Relaxed structures: Pt5Au

Films of Pt5Au with (110) faces were cut to different thicknesses. Each has the bulk's composition, and bare surfaces. Indices refer to the conventional cell of the ordered crystal (P4/mmm). On the cubic axes of the simpler crystal in which Pt and Au aren't told apart, (110) is of the type {100}. The in-plane lattice was held at the bulk's, and all atoms relaxed.

Pt5Au (P4/mmm), relaxed in r2SCAN:
{"group": "P4/mmm", "cell": {"a": 2.81, "c": 11.886}, "sites": [["Au", "1d", 0.5, 0.5, 0.5], ["Pt", "1a", 0, 0, 0], ["Pt", "2g", 0, 0, 0.3254], ["Pt", "2h", 0.5, 0.5, 0.1622]]}

The (110) surface of Pt5Au (P4/mmm), 3.9 Å film, relaxed in r2SCAN:
12
Lattice="11.8857 0 0 0 3.9737 0 0 0 14.9745" pbc="T T F"
Au 5.943 0 6.435
Pt 1.913 0 6.529
Pt 9.973 0 6.529
Pt 0 1.987 6.541
Pt 3.836 1.987 6.568
Pt 8.05 1.987 6.568
Pt 0 0 8.433
Pt 3.836 0 8.406
Pt 8.05 0 8.406
Pt 1.913 1.987 8.445
Pt 9.973 1.987 8.445
Au 5.943 1.987 8.539

The (110) surface of Pt5Au (P4/mmm), 3.9 Å film, relaxed in PBEsol:
12
Lattice="11.8072 0 0 0 3.9498 0 0 0 14.9745" pbc="T T F"
Au 5.904 0 6.446
Pt 1.912 0 6.538
Pt 9.895 0 6.538
Pt 0 1.975 6.548
Pt 3.83 1.975 6.57
Pt 7.977 1.975 6.57
Pt 0 0 8.426
Pt 3.83 0 8.404
Pt 7.977 0 8.404
Pt 1.912 1.975 8.437
Pt 9.895 1.975 8.437
Au 5.904 1.975 8.528

The (110) surface of Pt5Au (P4/mmm), 5.9 Å film, relaxed in r2SCAN:
18
Lattice="11.8857 0 0 0 3.9737 0 0 0 16.949" pbc="T T F"
Au 5.943 0 6.328
Pt 1.954 0 6.579
Pt 9.932 0 6.579
Pt 0 1.987 6.594
Pt 3.879 1.987 6.575
Pt 8.007 1.987 6.575
Pt 0 0 8.474
Pt 3.97 0 8.474
Pt 7.916 0 8.474
Pt 1.964 1.987 8.474
Au 5.943 1.987 8.474
Pt 9.921 1.987 8.474
Pt 1.954 0 10.37
Pt 9.932 0 10.37
Pt 0 1.987 10.355
Pt 3.879 1.987 10.374
Pt 8.007 1.987 10.374
Au 5.943 0 10.621

The (110) surface of Pt5Au (P4/mmm), 5.9 Å film, relaxed in PBEsol:
18
Lattice="11.8072 0 0 0 3.9498 0 0 0 16.949" pbc="T T F"
Au 5.904 0 6.354
Pt 1.948 0 6.59
Pt 9.859 0 6.59
Pt 0 1.975 6.601
Pt 3.863 1.975 6.584
Pt 7.944 1.975 6.584
Pt 0 0 8.474
Pt 3.945 0 8.474
Pt 7.862 0 8.474
Pt 1.953 1.975 8.474
Au 5.904 1.975 8.474
Pt 9.854 1.975 8.474
Pt 0 1.975 10.348
Pt 1.948 0 10.359
Pt 9.859 0 10.359
Pt 3.863 1.975 10.365
Pt 7.944 1.975 10.365
Au 5.904 0 10.595

The (110) surface of Pt5Au (P4/mmm), 7.9 Å film, relaxed in r2SCAN:
24
Lattice="11.8857 0 0 0 3.9737 0 0 0 18.9234" pbc="T T F"
Au 5.943 0 6.326
Pt 1.919 0 6.595
Pt 9.967 0 6.595
Pt 0 1.987 6.609
Pt 3.849 1.987 6.56
Pt 8.037 1.987 6.56
Au 5.943 1.987 8.412
Pt 0 0 8.517
Pt 3.947 0 8.476
Pt 7.939 0 8.476
Pt 1.978 1.987 8.505
Pt 9.907 1.987 8.505
Pt 1.978 0 10.418
Pt 9.907 0 10.418
Pt 0 1.987 10.406
Pt 3.947 1.987 10.447
Pt 7.939 1.987 10.447
Au 5.943 0 10.511
Pt 0 0 12.314
Pt 1.919 1.987 12.328
Pt 9.967 1.987 12.328
Pt 3.849 0 12.363
Pt 8.037 0 12.363
Au 5.943 1.987 12.597

The (110) surface of Pt5Au (P4/mmm), 7.9 Å film, relaxed in PBEsol:
24
Lattice="11.8072 0 0 0 3.9498 0 0 0 18.9234" pbc="T T F"
Au 5.904 0 6.358
Pt 1.916 0 6.61
Pt 9.891 0 6.61
Pt 0 1.975 6.623
Pt 3.837 1.975 6.575
Pt 7.97 1.975 6.575
Au 5.904 1.975 8.426
Pt 0 0 8.517
Pt 3.922 0 8.478
Pt 7.885 0 8.478
Pt 1.967 1.975 8.508
Pt 9.84 1.975 8.508
Pt 1.967 0 10.415
Pt 9.84 0 10.415
Pt 0 1.975 10.406
Pt 3.922 1.975 10.445
Pt 7.885 1.975 10.445
Au 5.904 0 10.498
Pt 0 0 12.301
Pt 3.837 0 12.349
Pt 7.97 0 12.349
Pt 1.916 1.975 12.313
Pt 9.891 1.975 12.313
Au 5.904 1.975 12.565

The (110) surface of Pt5Au (P4/mmm), 9.9 Å film, relaxed in r2SCAN:
30
Lattice="11.8857 0 0 0 3.9737 0 0 0 20.8979" pbc="T T F"
Au 5.943 0 6.314
Pt 1.917 0 6.579
Pt 9.969 0 6.579
Pt 0 1.987 6.588
Pt 3.839 1.987 6.552
Pt 8.046 1.987 6.552
Au 5.943 1.987 8.394
Pt 0 0 8.511
Pt 3.921 0 8.468
Pt 7.965 0 8.468
Pt 1.958 1.987 8.514
Pt 9.928 1.987 8.514
Pt 1.965 0 10.449
Au 5.943 0 10.449
Pt 9.921 0 10.449
Pt 0 1.987 10.449
Pt 3.924 1.987 10.449
Pt 7.962 1.987 10.449
Pt 0 0 12.387
Pt 3.921 0 12.43
Pt 7.965 0 12.43
Pt 1.958 1.987 12.384
Pt 9.928 1.987 12.384
Au 5.943 1.987 12.504
Pt 1.917 0 14.319
Pt 9.969 0 14.319
Pt 0 1.987 14.31
Pt 3.839 1.987 14.345
Pt 8.046 1.987 14.345
Au 5.943 0 14.584

The (110) surface of Pt5Au (P4/mmm), 9.9 Å film, relaxed in PBEsol:
30
Lattice="11.8072 0 0 0 3.9498 0 0 0 20.8979" pbc="T T F"
Au 5.904 0 6.355
Pt 1.913 0 6.6
Pt 9.895 0 6.6
Pt 0 1.975 6.613
Pt 3.827 1.975 6.575
Pt 7.98 1.975 6.575
Au 5.904 1.975 8.414
Pt 0 0 8.52
Pt 3.901 0 8.477
Pt 7.906 0 8.477
Pt 1.949 1.975 8.522
Pt 9.858 1.975 8.522
Pt 1.956 0 10.449
Au 5.904 0 10.449
Pt 9.851 0 10.449
Pt 0 1.975 10.449
Pt 3.902 1.975 10.449
Pt 7.906 1.975 10.449
Pt 0 0 12.378
Pt 3.901 0 12.421
Pt 7.906 0 12.421
Pt 1.949 1.975 12.376
Pt 9.858 1.975 12.376
Au 5.904 1.975 12.484
Pt 1.913 0 14.298
Pt 9.895 0 14.298
Pt 0 1.975 14.285
Pt 3.827 1.975 14.323
Pt 7.98 1.975 14.323
Au 5.904 0 14.543
